Relaxed structures: Pb3Cd2S5

In Pb3Cd2S5, every Cd atom was replaced by Be, Mg or Hg. Each began in the structure of Pb3Cd2S5, and the atoms and the lattice relaxed within its symmetry.

Pb3Cd2S5 (C2/m), relaxed in HSE06 (VASP):
{"group": "C2/m", "cell": {"a": 12.666, "b": 5.877, "c": 9.004, "beta": 133.87}, "sites": [["Cd", "4i", 0.1972, 0.5, 0.5958], ["Pb", "2b", 0, 0.5, 0], ["Pb", "4i", 0.096, 0, 0.7929], ["S", "2a", 0, 0, 0], ["S", "4i", 0.0936, 0.5, 0.771], ["S", "4i", 0.2056, 0, 0.5846]]}

Pb3Cd2S5 (C2/m), relaxed in LDA (SIESTA):
{"group": "C2/m", "cell": {"a": 12.474, "b": 5.733, "c": 8.887, "beta": 134.26}, "sites": [["Cd", "4i", 0.203, 0.5, 0.6042], ["Pb", "2b", 0, 0.5, 0], ["Pb", "4i", 0.102, 0, 0.7959], ["S", "2a", 0, 0, 0], ["S", "4i", 0.0896, 0.5, 0.7649], ["S", "4i", 0.2054, 0, 0.5834]]}

Pb3Be2S5 (C2/m), unstable to distortion according to a learned potential, relaxed in PBEsol (VASP):
{"group": "C2/m", "cell": {"a": 11.004, "b": 5.781, "c": 8.675, "beta": 129.15}, "sites": [["Be", "4i", 0.1436, 0.5, 0.5225], ["Pb", "2b", 0, 0.5, 0], ["Pb", "4i", 0.089, 0, 0.7746], ["S", "2a", 0, 0, 0], ["S", "4i", 0.0931, 0.5, 0.7267], ["S", "4i", 0.2146, 0, 0.5583]]}

Pb3Be2S5 (C2/m), unstable to distortion according to a learned potential, relaxed in r2SCAN (VASP):
{"group": "C2/m", "cell": {"a": 11.073, "b": 5.967, "c": 8.703, "beta": 128.18}, "sites": [["Be", "4i", 0.1366, 0.5, 0.5152], ["Pb", "2b", 0, 0.5, 0], ["Pb", "4i", 0.0782, 0, 0.7645], ["S", "2a", 0, 0, 0], ["S", "4i", 0.0939, 0.5, 0.7259], ["S", "4i", 0.2202, 0, 0.5601]]}

Pb3Mg2S5 (C2/m), unstable to distortion according to a learned potential, relaxed in PBEsol (VASP):
{"group": "C2/m", "cell": {"a": 12.36, "b": 5.733, "c": 8.857, "beta": 133.84}, "sites": [["Mg", "4i", 0.1019, 0, 0.4034], ["Pb", "2b", 0, 0.5, 0], ["Pb", "4i", 0.1938, 0.5, 0.7944], ["S", "2a", 0, 0, 0], ["S", "4i", 0.1252, 0.5, 0.4192], ["S", "4i", 0.1696, 0, 0.7561]]}

Pb3Mg2S5 (C2/m), unstable to distortion according to a learned potential, relaxed in r2SCAN (VASP):
{"group": "C2/m", "cell": {"a": 12.428, "b": 5.795, "c": 8.938, "beta": 133.63}, "sites": [["Mg", "4i", 0.1034, 0, 0.4088], ["Pb", "2b", 0, 0.5, 0], ["Pb", "4i", 0.1944, 0.5, 0.7926], ["S", "2a", 0, 0, 0], ["S", "4i", 0.1271, 0.5, 0.4209], ["S", "4i", 0.1681, 0, 0.7546]]}

Pb3Hg2S5 (C2/m), unstable to distortion according to a learned potential, relaxed in HSE06 (VASP):
{"group": "C2/m", "cell": {"a": 12.745, "b": 5.992, "c": 8.662, "beta": 130.43}, "sites": [["Hg", "4i", 0.2132, 0.5, 0.6161], ["Pb", "2b", 0, 0.5, 0], ["Pb", "4i", 0.0987, 0, 0.7927], ["S", "2a", 0, 0, 0], ["S", "4i", 0.1296, 0.5, 0.8094], ["S", "4i", 0.2206, 0, 0.5946]]}

Pb3Hg2S5 (C2/m), unstable to distortion according to a learned potential, relaxed in PBEsol (VASP):
{"group": "C2/m", "cell": {"a": 12.573, "b": 5.858, "c": 8.721, "beta": 132.03}, "sites": [["Hg", "4i", 0.2047, 0.5, 0.6059], ["Pb", "2b", 0, 0.5, 0], ["Pb", "4i", 0.098, 0, 0.7924], ["S", "2a", 0, 0, 0], ["S", "4i", 0.1117, 0.5, 0.7905], ["S", "4i", 0.2117, 0, 0.588]]}

Pb3Hg2S5 (C2/m), unstable to distortion according to a learned potential, relaxed in r2SCAN (VASP):
{"group": "C2/m", "cell": {"a": 12.736, "b": 5.97, "c": 8.719, "beta": 130.94}, "sites": [["Hg", "4i", 0.2082, 0.5, 0.6097], ["Pb", "2b", 0, 0.5, 0], ["Pb", "4i", 0.0976, 0, 0.792], ["S", "2a", 0, 0, 0], ["S", "4i", 0.1232, 0.5, 0.8024], ["S", "4i", 0.2171, 0, 0.5918]]}

Pb3Hg2S5 (C2/m), unstable to distortion according to a learned potential, relaxed in LDA (SIESTA):
{"group": "C2/m", "cell": {"a": 12.496, "b": 5.756, "c": 8.827, "beta": 133.79}, "sites": [["Hg", "4i", 0.2038, 0.5, 0.6056], ["Pb", "2b", 0, 0.5, 0], ["Pb", "4i", 0.1016, 0, 0.7956], ["S", "2a", 0, 0, 0], ["S", "4i", 0.0952, 0.5, 0.7721], ["S", "4i", 0.2064, 0, 0.5842]]}

Pb3Mg2S5 (C2/m), held on the lattice of Pb3Cd2S5, relaxed in HSE06 (VASP):
{"group": "C2/m", "cell": {"a": 12.665, "b": 5.877, "c": 9.004, "beta": 133.87}, "sites": [["Mg", "4i", 0.1895, 0.5, 0.5843], ["Pb", "2b", 0, 0.5, 0], ["Pb", "4i", 0.0933, 0, 0.7903], ["S", "2a", 0, 0, 0], ["S", "4i", 0.0873, 0.5, 0.7567], ["S", "4i", 0.2069, 0, 0.5794]]}

Pb3Mg2S5 (C2/m), held on the lattice of Pb3Cd2S5, relaxed in PBEsol (VASP):
{"group": "C2/m", "cell": {"a": 12.564, "b": 5.789, "c": 8.933, "beta": 134.07}, "sites": [["Mg", "4i", 0.1956, 0.5, 0.5924], ["Pb", "2b", 0, 0.5, 0], ["Pb", "4i", 0.0981, 0, 0.7931], ["S", "2a", 0, 0, 0], ["S", "4i", 0.0879, 0.5, 0.7581], ["S", "4i", 0.2064, 0, 0.5813]]}

Pb3Mg2S5 (C2/m), held on the lattice of Pb3Cd2S5, relaxed in r2SCAN (VASP):
{"group": "C2/m", "cell": {"a": 12.69, "b": 5.859, "c": 9.037, "beta": 133.98}, "sites": [["Mg", "4i", 0.1906, 0.5, 0.5855], ["Pb", "2b", 0, 0.5, 0], ["Pb", "4i", 0.0949, 0, 0.791], ["S", "2a", 0, 0, 0], ["S", "4i", 0.0875, 0.5, 0.7562], ["S", "4i", 0.2068, 0, 0.5795]]}
